Relaxed structures: CdHg4Se2Te3

In CdHg4Se2Te3 at 1.5 GPa, every Hg atom was replaced by Mg, Zn or Pb. Each began in the structure of CdHg4Se2Te3, and the atoms and the lattice relaxed at 1.5 GPa within its symmetry.

CdMg4Se2Te3 (C2/m), at 1.5 GPa, relaxed in r2SCAN (VASP):
{"group": "C2/m", "cell": {"a": 13.57, "b": 4.081, "c": 10.02, "beta": 120.29}, "sites": [["Cd", "2b", 0, 0.5, 0], ["Mg", "4i", 0.0851, 0, 0.377], ["Mg", "4i", 0.2001, 0.5, 0.8193], ["Se", "4i", 0.1086, 0, 0.8982], ["Te", "2d", 0, 0.5, 0.5], ["Te", "4i", 0.198, 0.5, 0.2959]]}

CdMg4Se2Te3 (C2/m), at 1.5 GPa, relaxed in PBEsol (VASP):
{"group": "C2/m", "cell": {"a": 13.448, "b": 4.057, "c": 9.939, "beta": 120.19}, "sites": [["Cd", "2b", 0, 0.5, 0], ["Mg", "4i", 0.087, 0, 0.3784], ["Mg", "4i", 0.1991, 0.5, 0.819], ["Se", "4i", 0.1067, 0, 0.8997], ["Te", "2d", 0, 0.5, 0.5], ["Te", "4i", 0.2001, 0.5, 0.2964]]}

CdZn4Se2Te3 (C2/m), at 1.5 GPa, relaxed in r2SCAN (VASP):
{"group": "C2/m", "cell": {"a": 13.339, "b": 3.872, "c": 9.889, "beta": 118.3}, "sites": [["Cd", "2b", 0, 0.5, 0], ["Se", "4i", 0.1144, 0, 0.8944], ["Te", "2d", 0, 0.5, 0.5], ["Te", "4i", 0.1924, 0.5, 0.2932], ["Zn", "4i", 0.073, 0, 0.3597], ["Zn", "4i", 0.1951, 0.5, 0.809]]}

CdZn4Se2Te3 (C2/m), at 1.5 GPa, relaxed in PBEsol (VASP):
{"group": "C2/m", "cell": {"a": 13.191, "b": 3.835, "c": 9.763, "beta": 119.6}, "sites": [["Cd", "2b", 0, 0.5, 0], ["Se", "4i", 0.1112, 0, 0.897], ["Te", "2d", 0, 0.5, 0.5], ["Te", "4i", 0.2005, 0.5, 0.3008], ["Zn", "4i", 0.0837, 0, 0.3736], ["Zn", "4i", 0.1966, 0.5, 0.8147]]}

CdPb4Se2Te3 (C2/m), at 1.5 GPa, relaxed in r2SCAN (VASP):
{"group": "C2/m", "cell": {"a": 14.626, "b": 4.453, "c": 10.802, "beta": 120.11}, "sites": [["Cd", "2b", 0, 0.5, 0], ["Pb", "4i", 0.0982, 0, 0.388], ["Pb", "4i", 0.1942, 0.5, 0.8199], ["Se", "4i", 0.0871, 0, 0.9039], ["Te", "2d", 0, 0.5, 0.5], ["Te", "4i", 0.1967, 0.5, 0.2766]]}

CdPb4Se2Te3 (C2/m), at 1.5 GPa, relaxed in PBEsol (VASP):
{"group": "C2/m", "cell": {"a": 14.441, "b": 4.388, "c": 10.621, "beta": 119.83}, "sites": [["Cd", "2b", 0, 0.5, 0], ["Pb", "4i", 0.1003, 0, 0.3903], ["Pb", "4i", 0.193, 0.5, 0.8214], ["Se", "4i", 0.0856, 0, 0.9063], ["Te", "2d", 0, 0.5, 0.5], ["Te", "4i", 0.1998, 0.5, 0.2787]]}
